Relaxed structures: VMoO5

Sheets with different numbers of (001) layers were taken from layered VMoO5, stacked as in the bulk. Each sheet stands free in vacuum, and its atoms and in-plane lattice relaxed.

VMoO5 (P4/n), spin-polarized, relaxed in r2SCAN+D3(BJ):
{"group": "P4/n", "origin": 2, "cell": {"a": 6.534, "c": 4.21}, "sites": [["Mo", "2b", 0.25, 0.75, 0.5], ["O", "2c", 0.25, 0.25, 0.2228], ["O", "8g", 0.036, 0.8056, 0.2594], ["V", "2c", 0.25, 0.25, 0.8432]]}

A sheet of VMoO5 (P4/n), 1 layer, spin-polarized, relaxed in r2SCAN+D3(BJ):
14
Lattice="6.4447 0 0 0 6.4447 0 0 0 19.1633" pbc="T T F"
O 3.222 0 6.409
V 3.222 0 7.968
O 5.058 0.399 8.564
O 2.823 1.836 8.564
O 3.622 4.609 8.564
O 1.386 6.045 8.564
Mo 0 0 9.582
Mo 3.222 3.222 9.582
O 0.399 1.386 10.599
O 4.609 2.823 10.599
O 1.836 3.622 10.599
O 6.045 5.058 10.599
V 0 3.222 11.196
O 0 3.222 12.755

A sheet of VMoO5 (P4/n), 1 layer, spin-polarized, relaxed in rVV10:
14
Lattice="6.53 0 0 0 6.53 0 0 0 19.1633" pbc="T T F"
O 3.265 0 6.379
V 3.265 0 7.959
O 5.12 0.376 8.547
O 2.889 1.855 8.547
O 3.641 4.675 8.547
O 1.41 6.154 8.547
Mo 0 0 9.582
Mo 3.265 3.265 9.582
O 0.376 1.41 10.617
O 4.675 2.889 10.617
O 1.855 3.641 10.617
O 6.154 5.12 10.617
V 0 3.265 11.205
O 0 3.265 12.784

A sheet of VMoO5 (P4/n), 2 layers, spin-polarized, relaxed in r2SCAN+D3(BJ):
28
Lattice="6.4895 0 0 0 6.4895 0 0 0 23.5844" pbc="T T F"
O 3.245 0 6.551
V 3.245 0 8.109
O 5.124 0.373 8.579
O 2.872 1.879 8.579
O 3.618 4.611 8.579
O 1.366 6.117 8.579
Mo 0 0 9.616
Mo 3.245 3.245 9.616
O 0.368 1.418 10.62
O 4.663 2.877 10.62
O 1.827 3.613 10.62
O 6.121 5.071 10.62
O 3.245 0 10.798
V 0 3.245 11.191
V 3.245 0 12.393
O 0 3.245 12.786
O 5.071 0.368 12.964
O 2.877 1.827 12.964
O 3.613 4.663 12.964
O 1.418 6.121 12.964
Mo 0 0 13.968
Mo 3.245 3.245 13.968
O 0.373 1.366 15.005
O 4.611 2.872 15.005
O 1.879 3.618 15.005
O 6.117 5.124 15.005
V 0 3.245 15.475
O 0 3.245 17.033

A sheet of VMoO5 (P4/n), 2 layers, spin-polarized, relaxed in rVV10:
28
Lattice="6.5671 0 0 0 6.5671 0 0 0 23.5844" pbc="T T F"
O 3.284 0 6.488
V 3.284 0 8.067
O 5.177 0.352 8.536
O 2.932 1.893 8.536
O 3.635 4.674 8.536
O 1.39 6.215 8.536
Mo 0 0 9.59
Mo 3.284 3.284 9.59
O 0.349 1.438 10.613
O 4.721 2.935 10.613
O 1.846 3.632 10.613
O 6.218 5.129 10.613
O 3.284 0 10.788
V 0 3.284 11.181
V 3.284 0 12.403
O 0 3.284 12.797
O 5.129 0.349 12.971
O 2.935 1.846 12.971
O 3.632 4.721 12.971
O 1.438 6.218 12.971
Mo 0 0 13.995
Mo 3.284 3.284 13.995
O 0.352 1.39 15.048
O 4.674 2.932 15.048
O 1.893 3.635 15.048
O 6.215 5.177 15.048
V 0 3.284 15.518
O 0 3.284 17.096
